Relaxed structures: Hf3ZrO8

One point defect at a time was put into Hf3ZrO8: O vacancy (next to 1 Hf and 1 Zr); Hf vacancy (site 1 of 2). The perfect cell has 24 atoms. Its lattice was held, and the atoms relaxed.

A neutral O vacancy (next to 1 Hf and 1 Zr) in Hf3ZrO8 (I-42m), 24-atom cell, relaxed in r2SCAN (doubtful: the result may have an error that comes from the set-up or the analysis):
23
Lattice="-2.5335 -2.5335 -5.2089 2.5335 2.5335 -5.2089 5.0669 -5.0669 0" pbc="T T T"
Hf 2.526 -2.526 -10.403
Zr 4.981 -4.981 -10.348
O 1.249 -1.249 -9.411
Hf -0.006 -2.51 -7.825
Hf 2.51 0.006 -7.825
O 3.848 -3.848 -6.852
O 1.265 -1.265 -6.791
O 1.314 -3.813 -6.227
O -1.246 -1.304 -6.234
O 3.813 -1.314 -6.227
O 1.304 1.246 -6.234
Hf 5.057 -5.057 -5.255
Zr 2.521 -2.521 -5.216
O 3.797 -3.797 -4.164
O 1.245 -1.245 -4.198
O 3.726 -6.344 -3.623
O 1.206 -3.876 -3.629
O 6.344 -3.726 -3.623
O 3.876 -1.206 -3.629
Hf 2.53 -5.038 -2.587
Hf 5.038 -2.53 -2.587
O 1.376 -1.376 -1.665
O 3.801 -3.801 -1.51

A neutral O vacancy (next to 1 Hf and 1 Zr) in Hf3ZrO8 (I-42m), 24-atom cell, relaxed in PBEsol (doubtful: the result may have an error that comes from the set-up or the analysis):
23
Lattice="-2.5254 -2.5254 -5.1688 2.5254 2.5254 -5.1688 5.0507 -5.0507 0" pbc="T T T"
Zr 5.012 -5.012 -10.297
Hf 2.558 -2.558 -10.299
O 1.269 -1.269 -9.32
Hf 0.007 -2.517 -7.76
Hf 2.517 -0.007 -7.76
O 3.784 -3.784 -6.778
O 1.263 -1.263 -6.716
O 1.261 -3.788 -6.2
O -1.252 -1.254 -6.206
O 3.788 -1.261 -6.2
O 1.254 1.252 -6.206
Zr 2.526 -2.526 -5.193
Hf 0.001 -0.001 -5.196
O 3.795 -3.795 -4.114
O 1.255 -1.255 -4.147
O 3.716 -6.349 -3.617
O 1.228 -3.861 -3.616
O 6.349 -3.716 -3.617
O 3.861 -1.228 -3.616
Hf 2.538 -5.039 -2.569
Hf 5.039 -2.538 -2.569
O 1.271 -1.271 -1.614
O 3.786 -3.786 -1.478

A neutral Hf vacancy (site 1 of 2) in Hf3ZrO8 (I-42m), 24-atom cell, spin-polarized, relaxed in r2SCAN (doubtful: the result may have an error that comes from the set-up or the analysis):
23
Lattice="-2.5335 -2.5335 -5.2089 2.5335 2.5335 -5.2089 5.0669 -5.0669 0" pbc="T T T"
O 3.639 -3.959 -9.437
O 1.401 -1.136 -9.357
Hf 0 -2.533 -7.803
Hf 2.533 0 -7.683
O 3.816 -3.833 -6.741
O 1.186 -1.334 -6.741
O 3.672 -6.189 -6.253
O 1.395 -3.945 -6.253
O 3.637 -1.109 -6.207
O 1.43 1.109 -6.207
Hf 5.078 -5.041 -5.208
Zr 2.555 -2.536 -5.211
Zr 7.579 -2.531 -5.211
Hf 5.056 -0.026 -5.208
O 3.962 -3.641 -4.228
O 1.133 -1.398 -4.148
O 1.236 -3.816 -3.702
O -1.236 -1.251 -3.702
O 3.741 -1.189 -3.655
O 1.326 1.189 -3.655
Hf 5.067 -2.533 -2.738
O 3.784 -3.767 -1.532
O 1.347 -1.2 -1.532

A neutral Hf vacancy (site 1 of 2) in Hf3ZrO8 (I-42m), 24-atom cell, spin-polarized, relaxed in PBEsol (doubtful: the result may have an error that comes from the set-up or the analysis):
23
Lattice="-2.5254 -2.5254 -5.1688 2.5254 2.5254 -5.1688 5.0507 -5.0507 0" pbc="T T T"
O 3.671 -3.901 -9.25
O 1.334 -1.195 -9.275
Hf 2.525 0 -7.67
O 1.208 -1.311 -6.691
O 3.748 -3.854 -6.561
O 3.745 -6.262 -6.271
O 1.305 -3.839 -6.271
O 3.666 -1.141 -6.208
O 1.385 1.141 -6.208
Hf 5.025 -5.006 -5.173
Zr 2.57 -2.557 -5.174
Zr 7.532 -2.493 -5.174
Hf 5.076 -0.044 -5.173
O 3.905 -3.676 -4.081
O 1.191 -1.33 -4.106
O 1.203 -3.761 -3.762
O -1.203 -1.29 -3.762
O 3.746 -1.213 -3.667
O 1.305 1.213 -3.667
Hf 5.051 -2.525 -2.644
Hf 2.525 0 -2.594
O 1.318 -1.214 -1.523
O 3.828 -3.722 -1.392
